Relaxed structures: V4InC3

In V4InC3, every In atom was replaced by Al or Zn. Each began in the structure of V4InC3, and the atoms and the lattice relaxed within its symmetry.

V4InC3 (P63/mmc), relaxed in PBE (GPAW):
{"group": "P6_3/mmc", "cell": {"a": 2.97, "c": 23.444}, "sites": [["C", "2a", 0, 0, 0], ["C", "4f", "1/3", "2/3", 0.6044], ["In", "2c", "1/3", "2/3", 0.25], ["V", "4e", 0, 0, 0.1487], ["V", "4f", "1/3", "2/3", 0.0525]]}

V4InC3 (P63/mmc), relaxed in PBEsol (VASP):
{"group": "P6_3/mmc", "cell": {"a": 2.932, "c": 23.166}, "sites": [["C", "2a", 0, 0, 0], ["C", "4f", "1/3", "2/3", 0.6044], ["In", "2c", "1/3", "2/3", 0.25], ["V", "4e", 0, 0, 0.1488], ["V", "4f", "1/3", "2/3", 0.0526]]}

V4AlC3 (P63/mmc), relaxed in PBEsol (VASP):
{"group": "P6_3/mmc", "cell": {"a": 2.892, "c": 22.582}, "sites": [["Al", "2c", "1/3", "2/3", 0.25], ["C", "2a", 0, 0, 0], ["C", "4f", "1/3", "2/3", 0.6076], ["V", "4e", 0, 0, 0.1545], ["V", "4f", "1/3", "2/3", 0.0544]]}

V4ZnC3 (P63/mmc), relaxed in PBEsol (VASP):
{"group": "P6_3/mmc", "cell": {"a": 2.891, "c": 22.492}, "sites": [["C", "2a", 0, 0, 0], ["C", "4f", "1/3", "2/3", 0.6086], ["V", "4e", 0, 0, 0.1549], ["V", "4f", "1/3", "2/3", 0.0546], ["Zn", "2c", "1/3", "2/3", 0.25]]}

V4AlC3 (P63/mmc), held on the lattice of V4InC3, relaxed in PBE (GPAW):
{"group": "P6_3/mmc", "cell": {"a": 2.97, "c": 23.445}, "sites": [["Al", "2c", "1/3", "2/3", 0.25], ["C", "2a", 0, 0, 0], ["C", "4f", "1/3", "2/3", 0.6065], ["V", "4e", 0, 0, 0.1523], ["V", "4f", "1/3", "2/3", 0.0537]]}

V4AlC3 (P63/mmc), held on the lattice of V4InC3, relaxed in PBEsol (VASP):
{"group": "P6_3/mmc", "cell": {"a": 2.932, "c": 23.167}, "sites": [["Al", "2c", "1/3", "2/3", 0.25], ["C", "2a", 0, 0, 0], ["C", "4f", "1/3", "2/3", 0.6064], ["V", "4e", 0, 0, 0.1523], ["V", "4f", "1/3", "2/3", 0.0537]]}
